Relaxed structures: TiPt2CuAl2

In TiPt2CuAl2, one Pt atom in 12 (12-fold site) was replaced by Fe or Ag. All runs used one cell of 36 atoms, in which the atoms and the lattice relaxed.

TiPt2CuAl2 (P2/m), relaxed in PBEsol:
{"group": "P2/m", "cell": {"a": 4.649, "b": 7.906, "c": 5.262, "beta": 113.28}, "sites": [["Al", "2l", 0.5, 0.2587, 0.5], ["Al", "2n", 0.0306, 0.5, 0.249], ["Cu", "2k", 0, 0.2472, 0.5], ["Pt", "2j", 0.5, 0.3308, 0], ["Pt", "2m", 0.3821, 0, 0.7256], ["Ti", "2i", 0, 0.1643, 0]]}

TiPt2CuAl2 (P2/m), relaxed in HSE06:
{"group": "P2/m", "cell": {"a": 4.671, "b": 7.918, "c": 5.305, "beta": 113.22}, "sites": [["Al", "2l", 0.5, 0.2549, 0.5], ["Al", "2n", 0.0345, 0.5, 0.2481], ["Cu", "2k", 0, 0.2474, 0.5], ["Pt", "2j", 0.5, 0.3312, 0], ["Pt", "2m", 0.3866, 0, 0.7271], ["Ti", "2i", 0, 0.1638, 0]]}

TiPt2CuAl2 (P2/m), relaxed in HSE03:
{"group": "P2/m", "cell": {"a": 4.674, "b": 7.918, "c": 5.314, "beta": 113.16}, "sites": [["Al", "2l", 0.5, 0.2559, 0.5], ["Al", "2n", 0.0322, 0.5, 0.2477], ["Cu", "2k", 0, 0.2467, 0.5], ["Pt", "2j", 0.5, 0.331, 0], ["Pt", "2m", 0.3887, 0, 0.7276], ["Ti", "2i", 0, 0.1645, 0]]}

Fe substituting for Pt (12-fold site) in TiPt2CuAl2 (P2/m), 1 in 12, spin-polarized, relaxed in r2SCAN:
36
Lattice="0 7.9635 0 -7.4464 0 -3.6336 -0.8404 0 8.7051" pbc="T T T"
Fe -5.318 0 -2.434
Al -3.748 2.051 -1.809
Al -3.748 5.912 -1.809
Pt -6.304 2.61 -1.576
Pt -6.304 5.354 -1.576
Pt -7.363 0 -0.964
Al -1.243 3.982 0.24
Cu -2.619 1.974 0.251
Al -3.999 3.982 0.26
Cu -2.619 5.989 0.251
Ti -5.226 1.329 0.529
Ti -5.226 6.635 0.529
Cu -7.859 1.951 0.723
Al -6.509 3.982 0.693
Cu -7.859 6.012 0.723
Pt -2.934 0 1.964
Al -1.488 2.021 2.302
Al -1.488 5.943 2.302
Pt -4.111 2.64 2.548
Pt -4.111 5.323 2.548
Al -6.776 2.056 2.782
Al -6.776 5.908 2.782
Pt -5.336 0 3.162
Al -1.789 3.982 4.331
Ti -3.069 1.299 4.616
Ti -3.069 6.665 4.616
Cu -5.654 1.995 4.827
Al -4.269 3.982 4.833
Cu -5.654 5.969 4.827
Al -7.035 3.982 4.852
Pt -0.799 0 6.08
Pt -1.968 2.644 6.636
Pt -1.968 5.319 6.636
Pt -3.234 0 7.241
Ti -0.844 1.316 8.684
Ti -0.844 6.648 8.684

Fe substituting for Pt (12-fold site) in TiPt2CuAl2 (P2/m), 1 in 12, spin-polarized, relaxed in PBEsol:
36
Lattice="0 7.9021 0 -7.4284 0 -3.624 -0.8215 0 8.6474" pbc="T T T"
Fe -5.33 0 -2.322
Al -3.747 1.98 -1.805
Al -3.747 5.922 -1.805
Pt -6.287 2.589 -1.585
Pt -6.287 5.313 -1.585
Pt -7.406 0 -0.98
Cu -2.608 1.957 0.237
Al -3.991 3.951 0.209
Cu -2.608 5.945 0.237
Al -1.221 3.951 0.252
Ti -5.208 1.307 0.49
Ti -5.208 6.595 0.49
Cu -7.832 1.937 0.696
Al -6.47 3.951 0.693
Cu -7.832 5.965 0.696
Pt -2.933 0 1.926
Al -1.493 2.033 2.282
Al -1.493 5.869 2.282
Pt -4.114 2.618 2.522
Pt -4.114 5.284 2.522
Al -6.742 2.057 2.747
Al -6.742 5.845 2.747
Pt -5.305 0 3.127
Al -1.781 3.951 4.303
Ti -3.041 1.289 4.565
Ti -3.041 6.613 4.565
Cu -5.638 1.942 4.802
Al -6.999 3.951 4.789
Al -4.247 3.951 4.833
Cu -5.638 5.96 4.802
Ti -8.237 1.309 5.013
Ti -8.237 6.593 5.013
Pt -0.759 0 6.003
Pt -1.952 2.617 6.596
Pt -1.952 5.285 6.596
Pt -3.12 0 7.221

Fe substituting for Pt (12-fold site) in TiPt2CuAl2 (P2/m), 1 in 12, spin-polarized, relaxed in HSE06 (doubtful):
36
Lattice="0 7.9369 0 -7.4804 0 -3.6246 -0.8645 0 8.7252" pbc="T T T"
Fe -5.275 0 -2.404
Al -3.734 2.132 -1.799
Al -3.734 5.805 -1.799
Pt -6.328 2.594 -1.594
Pt -6.328 5.343 -1.594
Pt -7.382 0 -0.977
Al -1.267 3.968 0.248
Cu -2.642 1.936 0.269
Al -4.032 3.968 0.319
Cu -2.642 6.001 0.269
Ti -5.267 1.347 0.535
Ti -5.267 6.59 0.535
Cu -7.907 1.917 0.747
Al -6.562 3.968 0.669
Cu -7.907 6.02 0.747
Pt -2.925 0 2.031
Al -1.49 2.03 2.316
Al -1.49 5.907 2.316
Pt -4.136 2.621 2.571
Pt -4.136 5.316 2.571
Al -6.809 2.045 2.795
Al -6.809 5.892 2.795
Pt -5.358 0 3.182
Al -1.816 3.968 4.351
Ti -3.107 1.293 4.646
Ti -3.107 6.644 4.646
Cu -5.702 2.001 4.848
Al -7.139 3.968 4.826
Al -4.307 3.968 4.818
Cu -5.702 5.936 4.848
Pt -0.815 0 6.161
Pt -1.984 2.634 6.657
Pt -1.984 5.302 6.657
Pt -3.321 0 7.204
Ti -0.898 1.302 8.701
Ti -0.898 6.635 8.701

Fe substituting for Pt (12-fold site) in TiPt2CuAl2 (P2/m), 1 in 12, spin-polarized, relaxed in HSE03 (doubtful):
36
Lattice="0 7.9393 0 -7.4892 0 -3.6297 -0.8633 0 8.7326" pbc="T T T"
Fe -5.278 0 -2.397
Al -3.738 2.141 -1.802
Al -3.738 5.799 -1.802
Pt -6.335 2.594 -1.596
Pt -6.335 5.345 -1.596
Pt -7.392 0 -0.983
Al -1.27 3.97 0.242
Cu -2.644 1.933 0.268
Al -4.034 3.97 0.322
Cu -2.644 6.006 0.268
Ti -5.271 1.346 0.532
Ti -5.271 6.594 0.532
Cu -7.916 1.914 0.746
Al -6.57 3.97 0.663
Cu -7.916 6.025 0.746
Pt -2.927 0 2.037
Al -1.491 2.034 2.318
Al -1.491 5.905 2.318
Pt -4.141 2.62 2.57
Pt -4.141 5.319 2.57
Al -6.816 2.05 2.796
Al -6.816 5.889 2.796
Pt -5.368 0 3.174
Al -1.815 3.97 4.361
Ti -3.108 1.295 4.648
Ti -3.108 6.644 4.648
Al -7.141 3.97 4.838
Al -4.315 3.97 4.812
Cu -5.708 1.995 4.852
Cu -5.708 5.944 4.852
Pt -0.816 0 6.171
Pt -1.983 2.634 6.663
Pt -1.983 5.306 6.663
Pt -3.33 0 7.206
Ti -0.894 1.305 8.708
Ti -0.894 6.635 8.708

Ag substituting for Pt (12-fold site) in TiPt2CuAl2 (P2/m), 1 in 12, relaxed in r2SCAN:
36
Lattice="0 7.9439 0 -7.5005 0 -3.6586 -0.8236 0 8.7184" pbc="T T T"
Ag -5.151 0 -2.331
Pt -6.335 2.611 -1.618
Pt -6.335 5.333 -1.618
Pt -7.521 0 -0.993
Ti -0.037 1.345 -0.01
Ti -0.037 6.599 -0.01
Al -1.287 3.972 0.225
Cu -2.654 1.954 0.263
Al -4.032 3.972 0.3
Cu -2.654 5.99 0.263
Ti -5.277 1.339 0.485
Ti -5.277 6.605 0.485
Cu -7.905 1.955 0.698
Al -6.542 3.972 0.654
Cu -7.905 5.989 0.698
Pt -2.973 0 1.963
Al -1.506 2.022 2.302
Al -1.506 5.922 2.302
Pt -4.18 2.622 2.549
Pt -4.18 5.322 2.549
Al -6.807 2.019 2.761
Al -6.807 5.925 2.761
Pt -5.357 0 3.2
Al -1.782 3.972 4.345
Ti -3.059 1.319 4.604
Ti -3.059 6.625 4.604
Cu -5.683 2.026 4.816
Al -7.13 3.972 4.795
Al -4.267 3.972 4.808
Cu -5.683 5.918 4.816
Pt -0.784 0 6.061
Pt -1.931 2.634 6.649
Pt -1.931 5.31 6.649
Al -4.531 2.142 6.899
Al -4.531 5.802 6.899
Pt -3.201 0 7.255

Ag substituting for Pt (12-fold site) in TiPt2CuAl2 (P2/m), 1 in 12, relaxed in PBEsol:
36
Lattice="0 7.9014 0 -7.4739 0 -3.6532 -0.8064 0 8.6763" pbc="T T T"
Ag -5.126 0 -2.301
Pt -6.322 2.594 -1.615
Pt -6.322 5.307 -1.615
Pt -7.499 0 -1.011
Ti -0.034 1.328 -0.01
Ti -0.034 6.574 -0.01
Al -1.277 3.951 0.222
Cu -2.641 1.935 0.251
Al -4.013 3.951 0.289
Cu -2.641 5.966 0.251
Ti -5.251 1.322 0.475
Ti -5.251 6.579 0.475
Al -6.513 3.951 0.65
Cu -7.871 1.933 0.681
Cu -7.871 5.968 0.681
Pt -2.956 0 1.945
Al -1.499 2.04 2.287
Al -1.499 5.862 2.287
Pt -4.152 2.602 2.529
Pt -4.152 5.299 2.529
Al -6.772 2.038 2.736
Al -6.772 5.864 2.736
Pt -5.331 0 3.164
Al -1.77 3.951 4.324
Ti -3.036 1.303 4.577
Ti -3.036 6.598 4.577
Cu -5.653 1.996 4.788
Al -7.082 3.951 4.772
Al -4.252 3.951 4.769
Cu -5.653 5.905 4.788
Pt -0.764 0 6.036
Pt -1.911 2.614 6.615
Pt -1.911 5.288 6.615
Al -4.505 2.15 6.857
Al -4.505 5.752 6.857
Pt -3.168 0 7.215

Ag substituting for Pt (12-fold site) in TiPt2CuAl2 (P2/m), 1 in 12, relaxed in HSE06:
36
Lattice="0 7.9126 0 -7.5294 0 -3.6576 -0.8351 0 8.7331" pbc="T T T"
Ag -5.165 0 -2.315
Pt -6.351 2.601 -1.616
Pt -6.351 5.311 -1.616
Pt -7.553 0 -1.021
Ti -0.04 1.326 -0.012
Ti -0.04 6.587 -0.012
Al -1.295 3.956 0.232
Cu -2.671 1.927 0.27
Al -4.059 3.956 0.305
Cu -2.671 5.986 0.27
Ti -5.308 1.319 0.498
Ti -5.308 6.594 0.498
Cu -7.94 1.932 0.705
Al -6.565 3.956 0.671
Cu -7.94 5.981 0.705
Pt -2.978 0 2.008
Al -1.509 2.015 2.305
Al -1.509 5.898 2.305
Pt -4.206 2.611 2.56
Pt -4.206 5.301 2.56
Al -6.842 2.016 2.772
Al -6.842 5.897 2.772
Pt -5.39 0 3.17
Al -1.798 3.956 4.341
Ti -3.078 1.3 4.613
Ti -3.078 6.613 4.613
Cu -5.71 2.013 4.827
Al -7.188 3.956 4.793
Al -4.272 3.956 4.831
Cu -5.71 5.9 4.827
Pt -0.78 0 6.098
Pt -1.949 2.622 6.66
Pt -1.949 5.291 6.66
Al -4.551 2.134 6.918
Al -4.551 5.779 6.918
Pt -3.212 0 7.242

Ag substituting for Pt (12-fold site) in TiPt2CuAl2 (P2/m), 1 in 12, relaxed in HSE03:
36
Lattice="0 7.9146 0 -7.5369 0 -3.6567 -0.8414 0 8.7423" pbc="T T T"
Ag -5.17 0 -2.308
Pt -6.358 2.6 -1.614
Pt -6.358 5.314 -1.614
Pt -7.565 0 -1.024
Ti -0.04 1.332 -0.011
Ti -0.04 6.583 -0.011
Al -1.3 3.957 0.224
Cu -2.676 1.922 0.272
Al -4.063 3.957 0.315
Cu -2.676 5.992 0.272
Ti -5.314 1.325 0.502
Ti -5.314 6.59 0.502
Cu -7.951 1.928 0.711
Al -6.577 3.957 0.665
Cu -7.951 5.987 0.711
Pt -2.98 0 2.02
Al -1.512 2.023 2.308
Al -1.512 5.892 2.308
Pt -4.212 2.61 2.565
Pt -4.212 5.304 2.565
Al -6.851 2.022 2.779
Al -6.851 5.893 2.779
Pt -5.4 0 3.171
Al -1.801 3.957 4.354
Ti -3.084 1.306 4.619
Ti -3.084 6.608 4.619
Cu -5.72 2.01 4.837
Al -7.198 3.957 4.809
Al -4.283 3.957 4.831
Cu -5.72 5.905 4.837
Pt -0.783 0 6.113
Pt -1.955 2.621 6.668
Pt -1.955 5.293 6.668
Al -4.56 2.141 6.927
Al -4.56 5.773 6.927
Pt -3.223 0 7.245
